Relaxed structures from a DFT study of Nb on Hf's site in HfSiO4 (I41/amd)

They can include metastable forms and reference structures, such as a clean host or a free molecule. Learned potentials proposed many of the starting structures, and made any amorphous part.

A periodic cell (Hf41NbO168Si42, atomic moments summing to 0.8 μB), relaxed in r2SCAN:
252
Lattice="-13.1625 0 5.9708 -6.5812 -13.1625 0 3.2906 3.2906 14.927" pbc="T T T"
O -4.489 -8.227 0.338
Si -3.289 -4.935 0.746
O -6.581 -12.741 1.162
O -6.581 -10.318 1.156
O -9.872 -12.734 1.826
O -3.286 -6.15 1.827
O -3.29 -3.719 1.826
Si -6.581 -11.522 2.241
Si -6.581 -4.93 2.241
Hf -3.29 -1.645 2.24
O -7.781 -8.226 2.618
O -5.379 -8.227 2.618
O -5.365 -1.643 2.653
O -1.216 -1.648 2.652
O -11.947 -11.516 3.319
O -7.797 -11.523 3.321
O -7.797 -4.928 3.322
O -5.365 -4.929 3.322
Hf -9.871 -11.516 3.732
Si -6.58 -8.226 3.721
Hf -9.871 -4.936 3.731
Hf -3.291 -4.936 3.731
Si -6.581 -1.643 3.732
O -9.858 -9.441 4.138
O -9.858 -7.012 4.138
O -3.302 -7.012 4.139
O -9.871 -2.862 4.145
O -3.29 -2.862 4.145
O -3.29 -0.429 4.145
O -13.159 -9.443 4.81
O -6.58 -9.443 4.798
O -13.158 -7.01 4.809
O -6.58 -7.01 4.798
O -6.581 -2.859 4.813
O -6.581 -0.428 4.813
O -0.001 -0.432 4.813
Hf -13.161 -11.517 5.225
Hf -6.581 -11.521 5.222
Si -9.865 -8.226 5.219
Hf -13.161 -4.937 5.224
Hf -6.581 -4.932 5.224
Si -9.872 -1.646 5.225
Si -3.29 -1.645 5.225
O -17.666 -11.52 5.637
O -15.235 -11.518 5.638
O -11.086 -11.515 5.637
O -8.654 -11.516 5.638
O -11.087 -4.939 5.636
O -8.654 -4.937 5.638
O -4.507 -4.937 5.638
O -2.075 -4.939 5.637
O -15.228 -8.227 6.302
O -11.082 -8.227 6.299
O -8.651 -8.226 6.301
O -4.51 -8.226 6.302
O -11.088 -1.647 6.305
O -8.655 -1.646 6.305
O -4.506 -1.645 6.305
O -2.075 -1.645 6.305
Si -16.452 -11.518 6.718
Si -9.871 -11.517 6.717
Hf -13.157 -8.227 6.715
Hf -6.581 -8.226 6.714
Si -9.871 -4.938 6.716
Si -3.291 -4.937 6.717
Hf -13.162 -1.649 6.718
Hf -6.581 -1.645 6.719
O -13.161 -10.301 7.131
O -6.581 -10.3 7.126
O -13.162 -6.154 7.129
O -6.579 -6.153 7.128
O -13.162 -3.722 7.13
O -6.579 -3.721 7.131
O -6.58 0.429 7.131
O 0.001 0.43 7.13
O -16.449 -10.304 7.798
O -9.871 -10.301 7.797
O -9.872 -6.154 7.796
O -3.291 -6.152 7.798
O -9.872 -3.721 7.796
O -3.29 -3.721 7.799
O -9.871 0.428 7.798
O -3.291 0.429 7.798
Si -13.162 -11.517 8.211
Si -6.581 -11.515 8.208
Hf -16.449 -8.227 8.197
Hf -9.87 -8.228 8.209
Hf -3.292 -8.226 8.21
Si -13.162 -4.938 8.21
Si -6.58 -4.938 8.21
Hf -9.871 -1.646 8.211
Hf -3.291 -1.646 8.211
O -14.377 -8.227 8.62
O -11.945 -8.227 8.622
O -7.796 -8.227 8.622
O -5.365 -8.226 8.622
O -11.946 -1.649 8.624
O -7.796 -1.646 8.623
O -5.364 -1.646 8.624
O -1.217 -1.645 8.623
O -18.528 -11.524 9.293
O -14.377 -11.518 9.291
O -11.946 -11.517 9.291
O -14.378 -4.937 9.29
O -11.947 -4.938 9.29
O -7.797 -4.938 9.289
O -5.365 -4.938 9.293
O -1.216 1.646 9.288
O 1.216 1.648 9.289
Hf -16.453 -11.517 9.703
Si -13.162 -8.227 9.701
Si -6.581 -8.226 9.703
Hf -9.873 -4.937 9.701
Hf -3.292 -4.936 9.706
Si -13.162 -1.648 9.703
Si -6.58 -1.646 9.703
Si -0.001 -1.646 9.703
Hf -3.29 1.644 9.703
O -16.464 -9.441 10.11
O -9.872 -9.444 10.116
O -9.872 -7.011 10.116
O -3.292 -7.007 10.119
O -9.872 -2.862 10.116
O -3.29 -2.865 10.119
O -9.871 -0.429 10.116
O -3.291 -0.432 10.12
O -13.163 -9.443 10.782
O -6.58 -9.442 10.783
O -13.164 -7.011 10.782
O -6.581 -7.01 10.782
O -13.163 -2.863 10.784
O -6.58 -2.863 10.782
O -6.579 -0.43 10.784
O -0.002 -0.429 10.783
Si -16.457 -8.226 11.192
Si -9.873 -8.227 11.196
Si -3.291 -8.222 11.2
Hf -13.164 -4.937 11.196
Hf -6.586 -4.936 11.197
Si -9.872 -1.646 11.195
Si -3.291 -1.649 11.2
Hf -6.582 1.645 11.196
Hf 0 1.645 11.194
O -17.67 -11.515 11.609
O -15.238 -11.514 11.608
O -11.09 -4.936 11.607
O -8.659 -4.936 11.607
O -4.507 -4.936 11.622
O -2.075 -4.936 11.622
O -4.507 1.644 11.609
O -2.075 1.645 11.608
O 2.074 1.647 11.609
O -15.24 -8.226 12.272
O -11.09 -8.227 12.275
O -8.657 -8.227 12.276
O -4.506 -8.214 12.282
O -4.505 -1.658 12.281
O -2.077 -1.657 12.282
O -11.088 -1.646 12.275
O -8.656 -1.645 12.275
Si -16.454 -11.515 12.689
Hf -13.165 -8.227 12.687
Hf -6.582 -8.226 12.688
Si -9.875 -4.936 12.688
Si -3.291 -4.936 12.699
Hf -13.163 -1.646 12.69
Hf -6.581 -1.645 12.688
Hf 0 -1.646 12.689
Si -3.291 1.645 12.689
O -13.163 -10.3 13.101
O -6.582 -10.302 13.1
O -13.166 -6.153 13.103
O -6.588 -6.151 13.098
O -13.166 -3.721 13.103
O -6.588 -3.72 13.098
O -6.583 0.43 13.101
O 0 0.43 13.101
O -16.454 -10.299 13.769
O -9.873 -10.301 13.767
O -9.876 -6.152 13.767
O -3.29 -6.136 13.802
O -9.875 -3.719 13.767
O -3.291 -3.735 13.802
O -9.871 0.431 13.768
O -3.29 0.429 13.769
Hf -9.874 -8.226 14.181
Hf -3.291 -8.229 14.195
Si -13.167 -4.937 14.183
Si -6.586 -4.936 14.179
Hf -9.873 -1.644 14.18
Hf -3.29 -1.642 14.194
Si -6.582 1.646 14.181
Si 0 1.645 14.181
O -14.381 -8.227 14.593
O -11.949 -8.227 14.594
O -7.8 -8.226 14.594
O -5.368 -8.23 14.593
O -11.947 -1.644 14.594
O -7.799 -1.645 14.594
O -5.368 -1.641 14.593
O -1.213 -1.642 14.593
O -14.382 -4.936 15.266
O -11.95 -4.937 15.262
O -7.805 -4.935 15.257
O -5.382 -4.936 15.264
O -7.798 1.646 15.261
O -5.366 1.647 15.261
O -1.217 1.647 15.26
O 1.216 1.644 15.261
Si -13.165 -8.226 15.674
Si -6.583 -8.227 15.673
Hf -9.876 -4.935 15.672
Nb -3.289 -4.936 15.674
Si -6.582 -1.643 15.673
Hf -9.872 1.648 15.674
Hf -3.291 1.65 15.673
O -16.453 -9.439 16.091
O -9.872 -9.44 16.086
O -9.873 -7.009 16.087
O -9.873 -2.86 16.086
O -3.29 -2.844 16.084
O -9.872 -0.427 16.087
O -3.29 -0.421 16.088
O -13.167 -9.441 16.755
O -13.165 -7.01 16.753
O -6.585 -7.012 16.753
O -13.164 -2.862 16.753
O -6.585 -2.858 16.753
O -6.582 -0.427 16.753
Si -9.873 -8.225 17.167
Hf -13.16 -4.936 17.169
Hf -6.582 -4.936 17.153
Si -9.872 -1.644 17.166
Hf -6.581 1.647 17.167
O -11.086 -4.935 17.578
O -8.653 -4.935 17.576
O -8.656 1.647 17.58
O -4.507 1.648 17.579
O -11.089 -8.226 18.246
O -11.088 -1.645 18.246
O -8.656 -1.645 18.245
O -15.24 -8.215 18.253
Hf -13.164 -8.226 18.66
Si -9.868 -4.936 18.657
Si -9.872 1.647 18.66
O -13.156 -6.152 19.069
O -13.157 -3.72 19.07
O -6.581 2.861 19.072
O -9.872 0.429 19.738
O -9.873 2.862 19.741
Si -13.157 -4.936 20.151
O -11.945 -1.645 20.564

A periodic cell (Hf15NbO64Si16, charge +1), relaxed in HSE06:
96
Lattice="6.5812 -6.5812 5.9708 6.5812 6.5812 5.9708 -6.5812 -6.5812 5.9708" pbc="T T T"
O 1.21 -1.646 2.65
O -1.209 -1.646 2.65
Si 0 -1.646 3.731
Hf 3.291 1.644 3.733
O 3.309 -2.86 4.153
O 3.309 -0.432 4.153
O 0 -2.856 4.812
O 0 -0.436 4.812
Hf 0.001 -4.939 5.221
Si 3.327 -1.646 5.221
O -4.51 -4.93 5.643
O -2.081 -4.937 5.636
O 2.081 -4.937 5.637
O 4.511 -4.93 5.644
O 2.081 1.644 5.637
O 4.51 1.637 5.644
O 2.127 -1.646 6.312
O 4.586 -1.646 6.283
Si -3.292 -4.936 6.716
Si 3.292 -4.936 6.717
Hf 0.001 -1.647 6.707
Nb 6.58 -1.645 6.716
Si 3.292 1.643 6.717
Hf 6.58 4.934 6.725
O 0 -6.151 7.125
O 6.582 -6.101 7.12
O 0 -3.722 7.132
O 6.582 -3.642 7.149
O 6.582 0.35 7.149
O 6.582 2.808 7.12
O -3.29 -6.146 7.797
O 3.291 -6.147 7.797
O -3.297 -3.718 7.789
O 3.298 -3.717 7.789
O 3.297 0.424 7.789
O 3.29 2.854 7.797
Hf -3.288 -8.227 8.212
Hf 3.289 -8.228 8.209
Si 0.001 -4.939 8.203
Si 6.582 -4.901 8.211
Hf 3.275 -1.646 8.221
Si 6.581 1.608 8.211
O -1.209 -8.228 8.646
O 1.21 -8.228 8.647
O -1.209 -1.646 8.622
O 1.21 -1.646 8.622
O 5.402 -1.647 8.556
O 7.761 -1.647 8.554
O -1.207 -4.947 9.289
O 1.207 -4.947 9.29
O 5.368 -4.918 9.28
O 7.796 -4.919 9.279
O 5.368 1.626 9.28
O 7.795 1.627 9.279
Si 0 -8.228 9.719
Hf 3.291 -4.937 9.7
Si 0 -1.646 9.702
Si 6.582 -1.646 9.685
Hf 3.292 1.645 9.7
Hf 9.871 1.645 9.704
O 3.273 -9.441 10.124
O 3.273 -7.014 10.124
O 3.301 -2.853 10.115
O 9.862 -2.854 10.115
O 3.301 -0.44 10.115
O 9.862 -0.439 10.114
O 0 -9.407 10.849
O 0.001 -7.048 10.849
O 0.001 -2.856 10.781
O 6.582 -2.856 10.757
O 0.001 -0.436 10.781
O 6.581 -0.437 10.757
Hf -0.001 -11.534 11.181
Si 3.255 -8.227 11.193
Hf -0.001 -4.92 11.181
Hf 6.583 -4.934 11.192
Si 3.293 -1.646 11.201
Si 9.87 -1.646 11.2
O 2.072 -4.944 11.614
O 4.5 -4.937 11.606
O 1.996 -8.227 12.255
O 4.455 -8.227 12.285
O 2.076 -1.646 12.272
O 4.506 -1.646 12.279
O 8.658 -1.646 12.278
O 11.087 -1.646 12.271
Si 3.29 -4.938 12.687
Hf 6.582 -1.645 12.686
O 6.581 -6.152 13.103
O 6.581 -3.722 13.096
O 3.284 -6.156 13.76
O 3.291 -3.728 13.768
Hf 3.307 -8.228 14.196
Si 6.582 -4.934 14.174
O 5.374 -4.927 15.259
O 7.789 -4.927 15.26

A periodic cell (Hf15NbO64Si16, net moment 1 μB), relaxed in HSE06:
96
Lattice="6.5812 -6.5812 5.9708 6.5812 6.5812 5.9708 -6.5812 -6.5812 5.9708" pbc="T T T"
O -1.211 -1.645 2.652
O 1.213 -1.645 2.654
Si 0 -1.643 3.731
Hf 3.289 1.646 3.726
O 3.29 -2.856 4.146
O 3.29 -0.431 4.146
O 0.001 -2.856 4.809
O 0.001 -0.431 4.809
Hf -0.001 -4.932 5.22
Si 3.296 -1.644 5.224
O -4.499 -4.94 5.64
O -2.075 -4.936 5.641
O 2.076 -4.936 5.639
O 4.5 -4.94 5.638
O 2.077 1.648 5.639
O 4.5 1.652 5.638
O 2.08 -1.643 6.3
O 4.502 -1.643 6.302
Si -3.288 -4.936 6.717
Si 3.289 -4.936 6.715
Hf -0.001 -1.643 6.718
Nb 6.584 -1.645 6.718
Si 3.289 1.649 6.716
Hf 6.584 4.939 6.715
O 0.001 -6.151 7.13
O 6.581 -6.146 7.135
O 0.001 -3.724 7.138
O 6.581 -3.724 7.131
O 6.581 0.435 7.132
O 6.581 2.858 7.133
O -3.288 -6.15 7.792
O 3.289 -6.148 7.792
O -3.284 -3.724 7.793
O 3.285 -3.726 7.794
O 3.286 0.438 7.794
O 3.29 2.862 7.793
Hf -3.293 -8.224 8.21
Hf 3.294 -8.224 8.216
Si 0 -4.94 8.211
Si 6.582 -4.929 8.21
Hf 3.295 -1.645 8.199
Si 6.582 1.642 8.209
O -1.21 -8.225 8.641
O 1.211 -8.225 8.639
O -1.214 -1.643 8.626
O 1.214 -1.643 8.625
O 5.39 -1.644 8.579
O 7.774 -1.644 8.581
O -1.21 -4.95 9.292
O 1.211 -4.95 9.291
O 5.368 -4.935 9.286
O 7.795 -4.935 9.287
O 5.369 1.65 9.286
O 7.794 1.65 9.287
Si 0.001 -8.225 9.717
Hf 3.293 -4.934 9.704
Si 0.001 -1.644 9.702
Si 6.582 -1.644 9.686
Hf 3.292 1.647 9.706
Hf 9.872 1.648 9.7
O 3.293 -9.438 10.116
O 3.293 -7.011 10.117
O 3.306 -2.854 10.113
O 9.858 -2.853 10.113
O 3.307 -0.433 10.112
O 9.857 -0.434 10.112
O 0 -9.416 10.823
O 0 -7.034 10.824
O 0 -2.858 10.778
O 6.582 -2.854 10.764
O 0 -0.43 10.778
O 6.582 -0.432 10.762
Hf 0.003 -11.513 11.21
Si 3.286 -8.225 11.193
Hf 0.003 -4.937 11.208
Hf 6.58 -4.936 11.188
Si 3.297 -1.643 11.192
Si 9.867 -1.643 11.193
O 2.082 -4.929 11.61
O 4.506 -4.933 11.612
O 2.08 -8.224 12.271
O 4.503 -8.224 12.269
O 2.081 -1.644 12.265
O 4.508 -1.643 12.273
O 8.656 -1.644 12.275
O 11.083 -1.644 12.267
Si 3.293 -4.932 12.688
Hf 6.58 -1.643 12.686
O 6.583 -6.143 13.107
O 6.583 -3.718 13.1
O 3.297 -6.144 13.765
O 3.293 -3.719 13.764
Hf 3.287 -8.225 14.164
Si 6.582 -4.928 14.182
O 5.372 -4.919 15.263
O 7.792 -4.919 15.262

A periodic cell (Hf15NbO64Si16, charge -1, net moment 2 μB), relaxed in HSE06:
96
Lattice="6.5812 -6.5812 5.9708 6.5812 6.5812 5.9708 -6.5812 -6.5812 5.9708" pbc="T T T"
O -1.246 -1.64 2.633
O 1.195 -1.642 2.634
Si -0.025 -1.644 3.697
Hf 3.273 1.658 3.7
O 3.27 -2.85 4.122
O 3.286 -0.426 4.116
O -0.026 -2.859 4.766
O -0.024 -0.433 4.779
Hf -0.026 -4.928 5.188
Si 3.282 -1.636 5.203
O -4.524 -4.94 5.602
O -2.102 -4.926 5.612
O 2.052 -4.923 5.611
O 4.473 -4.942 5.601
O 2.049 1.651 5.615
O 4.468 1.67 5.597
O 2.044 -1.633 6.257
O 4.46 -1.636 6.303
Si -3.319 -4.928 6.685
Si 3.269 -4.927 6.685
Hf -0.025 -1.639 6.68
Si 3.267 1.656 6.684
Hf 6.557 4.924 6.676
Nb 6.557 -1.735 6.829
O 6.556 0.474 7.04
O 6.557 -6.207 7.12
O -0.023 -6.136 7.125
O 6.555 -3.831 7.081
O -0.026 -3.712 7.073
O 6.555 2.887 7.131
O -3.312 -6.141 7.761
O 3.259 -6.14 7.761
O -3.334 -3.715 7.759
O 3.286 -3.716 7.759
O 3.256 0.449 7.765
O 3.274 2.867 7.761
Hf -3.311 -8.22 8.181
Hf 3.26 -8.221 8.185
Si 6.556 -4.993 8.187
Si -0.025 -4.903 8.179
Hf 3.275 -1.633 8.169
Si 6.556 1.632 8.158
O -1.238 -8.261 8.573
O 1.188 -8.265 8.572
O -1.239 -1.638 8.588
O 1.188 -1.64 8.589
O 5.326 -1.622 8.664
O 7.787 -1.623 8.665
O -1.257 -4.84 9.223
O 1.208 -4.835 9.222
O 5.343 -4.959 9.265
O 7.769 -4.956 9.266
O 5.346 1.63 9.252
O 7.766 1.631 9.252
Si -0.024 -8.188 9.667
Hf 3.257 -4.923 9.675
Si -0.025 -1.628 9.668
Si 6.556 -1.636 9.711
Hf 3.268 1.655 9.671
Hf 9.843 1.655 9.667
O 3.262 -9.433 10.092
O 3.244 -7.006 10.086
O 3.271 -2.847 10.086
O 9.844 -2.848 10.087
O 3.25 -0.418 10.091
O 9.861 -0.418 10.091
O -0.021 -6.841 10.499
O -0.025 -0.407 10.733
O -0.026 -9.378 10.763
O 6.555 -2.861 10.767
O -0.027 -2.833 10.752
O 6.556 -0.426 10.786
Hf -0.024 -11.478 11.169
Si 3.249 -8.217 11.172
Hf -0.024 -4.946 11.162
Hf 6.556 -4.936 11.167
Si 3.264 -1.635 11.161
Si 9.848 -1.635 11.161
O 2.063 -4.908 11.569
O 4.483 -4.931 11.587
O 4.486 -8.213 12.227
O 2.056 -1.64 12.241
O 4.478 -1.633 12.235
O 8.635 -1.634 12.235
O 11.055 -1.638 12.243
O 2.073 -8.219 12.273
Si 3.264 -4.925 12.654
Hf 6.556 -1.643 12.676
O 6.557 -6.143 13.081
O 6.555 -3.726 13.064
O 3.273 -6.133 13.735
O 3.259 -3.713 13.732
Hf 3.255 -8.215 14.141
Si 6.556 -4.924 14.152
O 5.342 -4.91 15.224
O 7.771 -4.908 15.224

A periodic cell (Hf15NbO64Si16, charge +1), relaxed in DD-RSH-CAM:
96
Lattice="6.5812 -6.5812 5.9708 6.5812 6.5812 5.9708 -6.5812 -6.5812 5.9708" pbc="T T T"
O -1.202 -1.646 2.651
O 1.202 -1.646 2.651
Si 0 -1.646 3.731
Hf 3.292 1.644 3.733
O 3.312 -2.853 4.154
O 3.311 -0.439 4.154
O 0 -2.849 4.811
O 0 -0.444 4.811
Hf 0.001 -4.94 5.22
Si 3.333 -1.646 5.221
O -4.502 -4.931 5.645
O -2.089 -4.937 5.637
O 2.088 -4.937 5.638
O 4.504 -4.931 5.646
O 2.089 1.644 5.638
O 4.503 1.638 5.646
O 2.14 -1.646 6.311
O 4.586 -1.646 6.28
Si -3.292 -4.936 6.716
Si 3.292 -4.935 6.717
Hf 0.001 -1.647 6.707
Nb 6.58 -1.645 6.716
Si 3.292 1.643 6.717
Hf 6.58 4.934 6.725
O 0 -6.144 7.126
O 6.582 -6.088 7.121
O 0 -3.729 7.133
O 6.582 2.795 7.121
O 6.582 -3.642 7.152
O 6.582 0.349 7.152
O -3.291 -6.138 7.796
O 3.291 -6.139 7.796
O -3.296 -3.725 7.788
O 3.297 -3.724 7.787
O 3.296 0.432 7.788
O 3.29 2.847 7.795
Hf -3.287 -8.227 8.213
Hf 3.288 -8.228 8.21
Si 0.001 -4.94 8.203
Si 6.582 -4.895 8.211
Hf 3.276 -1.646 8.221
Si 6.581 1.603 8.212
O -1.202 -1.646 8.623
O 1.203 -1.646 8.624
O 5.412 -1.647 8.551
O 7.751 -1.647 8.55
O -1.201 -8.228 8.65
O 1.202 -8.228 8.651
O -1.199 -4.946 9.287
O 1.2 -4.946 9.288
O 5.375 -4.916 9.279
O 7.789 -4.916 9.278
O 5.375 1.624 9.279
O 7.789 1.624 9.278
Si 0 -8.227 9.722
Hf 3.291 -4.937 9.7
Si 0 -1.646 9.702
Si 6.582 -1.646 9.682
Hf 3.292 1.645 9.7
Hf 9.871 1.645 9.704
O 3.27 -9.434 10.125
O 3.27 -7.021 10.125
O 3.3 -2.845 10.116
O 9.862 -2.846 10.116
O 3.3 -0.447 10.116
O 9.862 -0.446 10.116
O 0.001 -2.849 10.78
O 6.582 -2.848 10.753
O 0.001 -0.444 10.78
O 6.581 -0.444 10.753
O 0.001 -9.398 10.853
O 0.001 -7.057 10.853
Hf -0.001 -11.534 11.181
Si 3.249 -8.227 11.192
Hf -0.002 -4.921 11.181
Hf 6.583 -4.934 11.191
Si 3.294 -1.646 11.202
Si 9.869 -1.646 11.201
O 2.079 -4.942 11.615
O 4.493 -4.937 11.608
O 1.996 -8.227 12.252
O 4.441 -8.227 12.283
O 2.083 -1.646 12.271
O 4.498 -1.646 12.278
O 8.665 -1.646 12.277
O 11.08 -1.646 12.27
Si 3.289 -4.938 12.687
Hf 6.583 -1.645 12.687
O 6.581 -6.145 13.104
O 6.581 -3.729 13.096
O 3.285 -6.149 13.758
O 3.291 -3.736 13.766
Hf 3.307 -8.228 14.196
Si 6.582 -4.934 14.173
O 5.382 -4.927 15.257
O 7.781 -4.927 15.259

A periodic cell (Hf15NbO64Si16, net moment 1 μB), relaxed in DD-RSH-CAM:
96
Lattice="6.5812 -6.5812 5.9708 6.5812 6.5812 5.9708 -6.5812 -6.5812 5.9708" pbc="T T T"
O -1.204 -1.645 2.654
O 1.205 -1.645 2.655
Si 0 -1.643 3.731
Hf 3.29 1.647 3.726
O 3.291 -2.849 4.147
O 3.29 -0.438 4.148
O 0.001 -2.848 4.808
O 0.001 -0.439 4.808
Hf -0.001 -4.932 5.22
Si 3.297 -1.644 5.224
O -4.492 -4.94 5.641
O -2.082 -4.936 5.643
O 2.083 -4.936 5.641
O 4.493 -4.94 5.64
O 2.084 1.649 5.641
O 4.493 1.652 5.639
O 2.088 -1.643 6.298
O 4.496 -1.643 6.3
Si -3.288 -4.936 6.717
Si 3.289 -4.936 6.715
Hf -0.001 -1.644 6.718
Nb 6.584 -1.645 6.718
Si 3.289 1.649 6.716
Hf 6.584 4.939 6.715
O 0.001 -6.144 7.132
O 6.581 -6.138 7.136
O 0.001 -3.732 7.139
O 6.581 -3.73 7.134
O 6.581 0.442 7.134
O 6.581 2.85 7.135
O -3.288 -6.143 7.791
O 3.289 -6.141 7.791
O -3.284 -3.731 7.792
O 3.285 -3.733 7.792
O 3.286 0.446 7.792
O 3.29 2.854 7.791
Hf -3.293 -8.224 8.21
Hf 3.293 -8.224 8.216
Si 0 -4.94 8.211
Si 6.582 -4.928 8.21
Hf 3.295 -1.645 8.198
Si 6.582 1.641 8.209
O -1.203 -8.225 8.644
O 1.204 -8.225 8.643
O -1.206 -1.643 8.627
O 1.207 -1.643 8.626
O 5.399 -1.644 8.578
O 7.765 -1.644 8.579
O -1.202 -4.949 9.29
O 1.204 -4.949 9.289
O 5.376 -4.935 9.284
O 7.787 -4.935 9.286
O 5.376 1.649 9.284
O 7.787 1.649 9.285
Si 0.001 -8.225 9.719
Hf 3.292 -4.934 9.704
Si 0.001 -1.644 9.701
Si 6.582 -1.644 9.684
Hf 3.291 1.647 9.706
Hf 9.872 1.647 9.7
O 3.292 -9.431 10.118
O 3.292 -7.019 10.118
O 3.306 -2.847 10.114
O 9.858 -2.846 10.115
O 3.306 -0.44 10.114
O 9.858 -0.441 10.114
O 0 -9.408 10.825
O 0 -7.042 10.826
O 0 -2.85 10.776
O 6.582 -2.846 10.761
O 0 -0.437 10.776
O 6.582 -0.44 10.759
Hf 0.003 -11.512 11.21
Si 3.285 -8.225 11.193
Hf 0.003 -4.938 11.208
Hf 6.58 -4.936 11.188
Si 3.297 -1.644 11.192
Si 9.866 -1.643 11.193
O 2.089 -4.929 11.612
O 4.499 -4.933 11.614
O 2.086 -8.224 12.269
O 4.495 -8.224 12.267
O 2.089 -1.644 12.264
O 4.501 -1.643 12.272
O 8.663 -1.644 12.273
O 11.075 -1.644 12.266
Si 3.293 -4.932 12.688
Hf 6.58 -1.643 12.686
O 6.583 -6.136 13.108
O 6.583 -3.725 13.102
O 3.296 -6.137 13.763
O 3.293 -3.726 13.762
Hf 3.287 -8.225 14.163
Si 6.582 -4.928 14.182
O 5.38 -4.919 15.261
O 7.785 -4.919 15.26

A periodic cell (Hf15NbO64Si16, charge -1, net moment 2 μB), relaxed in DD-RSH-CAM:
96
Lattice="6.5812 -6.5812 5.9708 6.5812 6.5812 5.9708 -6.5812 -6.5812 5.9708" pbc="T T T"
O -1.238 -1.641 2.635
O 1.188 -1.642 2.636
Si -0.025 -1.644 3.697
Hf 3.275 1.658 3.7
O 3.269 -2.843 4.123
O 3.282 -0.434 4.117
O -0.025 -2.851 4.765
O -0.024 -0.441 4.778
Hf -0.026 -4.928 5.189
Si 3.278 -1.636 5.203
O -4.517 -4.938 5.605
O -2.11 -4.926 5.613
O 2.06 -4.924 5.612
O 4.466 -4.939 5.604
O 2.056 1.652 5.617
O 4.46 1.668 5.599
O 2.048 -1.634 6.255
O 4.447 -1.635 6.301
Si -3.319 -4.928 6.685
Si 3.268 -4.927 6.685
Hf -0.025 -1.639 6.682
Si 3.267 1.656 6.684
Hf 6.557 4.925 6.676
Nb 6.557 -1.74 6.828
O 6.556 0.486 7.047
O 6.557 -6.203 7.124
O -0.023 -6.127 7.124
O 6.555 -3.839 7.084
O -0.026 -3.719 7.075
O 6.555 2.885 7.132
O -3.312 -6.134 7.759
O 3.26 -6.133 7.759
O -3.332 -3.723 7.758
O 3.284 -3.723 7.758
O 3.257 0.456 7.764
O 3.273 2.86 7.76
Hf -3.311 -8.22 8.18
Hf 3.261 -8.22 8.183
Si 6.556 -4.995 8.188
Si -0.025 -4.903 8.179
Hf 3.276 -1.633 8.168
Si 6.556 1.64 8.16
O -1.231 -8.256 8.572
O 1.181 -8.259 8.57
O -1.231 -1.637 8.59
O 1.181 -1.639 8.591
O 5.333 -1.63 8.665
O 7.779 -1.631 8.666
O -1.25 -4.846 9.222
O 1.2 -4.842 9.221
O 5.35 -4.959 9.264
O 7.762 -4.958 9.264
O 5.353 1.635 9.251
O 7.759 1.636 9.251
Si -0.024 -8.186 9.663
Hf 3.256 -4.923 9.674
Si -0.025 -1.629 9.668
Si 6.556 -1.638 9.71
Hf 3.268 1.655 9.671
Hf 9.844 1.655 9.668
O 3.263 -9.425 10.094
O 3.247 -7.014 10.088
O 3.269 -2.84 10.088
O 9.845 -2.841 10.089
O 3.252 -0.426 10.092
O 9.859 -0.425 10.093
O -0.022 -6.847 10.498
O -0.025 -0.414 10.732
O -0.026 -9.368 10.757
O 6.555 -2.854 10.767
O -0.027 -2.827 10.75
O 6.556 -0.434 10.782
Hf -0.024 -11.478 11.169
Si 3.253 -8.217 11.172
Hf -0.024 -4.95 11.163
Hf 6.556 -4.937 11.169
Si 3.264 -1.635 11.161
Si 9.849 -1.635 11.16
O 2.071 -4.91 11.571
O 4.476 -4.931 11.588
O 4.483 -8.214 12.225
O 2.064 -1.64 12.239
O 4.47 -1.633 12.233
O 8.643 -1.634 12.233
O 11.048 -1.638 12.241
O 2.084 -8.218 12.271
Si 3.265 -4.925 12.655
Hf 6.556 -1.642 12.675
O 6.557 -6.135 13.083
O 6.556 -3.733 13.067
O 3.272 -6.126 13.734
O 3.26 -3.72 13.731
Hf 3.255 -8.215 14.139
Si 6.556 -4.924 14.153
O 5.349 -4.911 15.223
O 7.764 -4.909 15.223
